Relaxed structures: InAl4N5

Biaxial strain was applied to InAl4N5 in the (0001) plane. Positive strain is tensile. Indices refer to the conventional cell of the ordered crystal (R-3m). The atoms and the rest of the lattice relaxed, so that the only stress is the imposed one.

InAl4N5 (R-3m), relaxed in AM05 (SIESTA):
{"group": "R-3m", "cell": {"a": 2.955, "c": 36.566}, "sites": [["Al", "6c", 0, 0, 0.1985], ["Al", "6c", 0, 0, 0.4043], ["In", "3a", 0, 0, 0], ["N", "3b", 0, 0, 0.5], ["N", "6c", 0, 0, 0.103], ["N", "6c", 0, 0, 0.2927]]}

InAl4N5 (R-3m), -0.75% biaxial strain in the (0001) plane, relaxed in PBEsol (VASP):
{"group": "R-3m", "cell": {"a": 2.924, "c": 36.52}, "sites": [["Al", "6c", 0, 0, 0.1985], ["Al", "6c", 0, 0, 0.4043], ["In", "3a", 0, 0, 0], ["N", "3b", 0, 0, 0.5], ["N", "6c", 0, 0, 0.103], ["N", "6c", 0, 0, 0.2927]]}

InAl4N5 (R-3m), -0.75% biaxial strain in the (0001) plane, relaxed in AM05 (SIESTA):
{"group": "R-3m", "cell": {"a": 2.933, "c": 36.634}, "sites": [["Al", "6c", 0, 0, 0.1985], ["Al", "6c", 0, 0, 0.4044], ["In", "3a", 0, 0, 0], ["N", "3b", 0, 0, 0.5], ["N", "6c", 0, 0, 0.103], ["N", "6c", 0, 0, 0.2926]]}

InAl4N5 (R-3m), -1.5% biaxial strain in the (0001) plane, relaxed in PBEsol (VASP):
{"group": "R-3m", "cell": {"a": 2.902, "c": 36.593}, "sites": [["Al", "6c", 0, 0, 0.1985], ["Al", "6c", 0, 0, 0.4044], ["In", "3a", 0, 0, 0], ["N", "3b", 0, 0, 0.5], ["N", "6c", 0, 0, 0.103], ["N", "6c", 0, 0, 0.2926]]}

InAl4N5 (R-3m), -1.5% biaxial strain in the (0001) plane, relaxed in AM05 (SIESTA):
{"group": "R-3m", "cell": {"a": 2.911, "c": 36.704}, "sites": [["Al", "6c", 0, 0, 0.1985], ["Al", "6c", 0, 0, 0.4044], ["In", "3a", 0, 0, 0], ["N", "3b", 0, 0, 0.5], ["N", "6c", 0, 0, 0.1031], ["N", "6c", 0, 0, 0.2925]]}

InAl4N5 (R-3m), -2.25% biaxial strain in the (0001) plane, relaxed in PBEsol (VASP):
{"group": "R-3m", "cell": {"a": 2.879, "c": 36.666}, "sites": [["Al", "6c", 0, 0, 0.1985], ["Al", "6c", 0, 0, 0.4045], ["In", "3a", 0, 0, 0], ["N", "3b", 0, 0, 0.5], ["N", "6c", 0, 0, 0.1031], ["N", "6c", 0, 0, 0.2926]]}

InAl4N5 (R-3m), -2.25% biaxial strain in the (0001) plane, relaxed in AM05 (SIESTA):
{"group": "R-3m", "cell": {"a": 2.889, "c": 36.775}, "sites": [["Al", "6c", 0, 0, 0.1985], ["Al", "6c", 0, 0, 0.4045], ["In", "3a", 0, 0, 0], ["N", "3b", 0, 0, 0.5], ["N", "6c", 0, 0, 0.1031], ["N", "6c", 0, 0, 0.2924]]}

InAl4N5 (R-3m), -2.25% biaxial strain in the (0001) plane, other dimensions held, relaxed in PBEsol (VASP):
{"group": "R-3m", "cell": {"a": 2.879, "c": 36.449}, "sites": [["Al", "6c", 0, 0, 0.1985], ["Al", "6c", 0, 0, 0.4045], ["In", "3a", 0, 0, 0], ["N", "3b", 0, 0, 0.5], ["N", "6c", 0, 0, 0.1031], ["N", "6c", 0, 0, 0.2926]]}

InAl4N5 (R-3m), -2.25% biaxial strain in the (0001) plane, other dimensions held, relaxed in AM05 (SIESTA):
{"group": "R-3m", "cell": {"a": 2.889, "c": 36.566}, "sites": [["Al", "6c", 0, 0, 0.1985], ["Al", "6c", 0, 0, 0.4045], ["In", "3a", 0, 0, 0], ["N", "3b", 0, 0, 0.5], ["N", "6c", 0, 0, 0.1031], ["N", "6c", 0, 0, 0.2924]]}
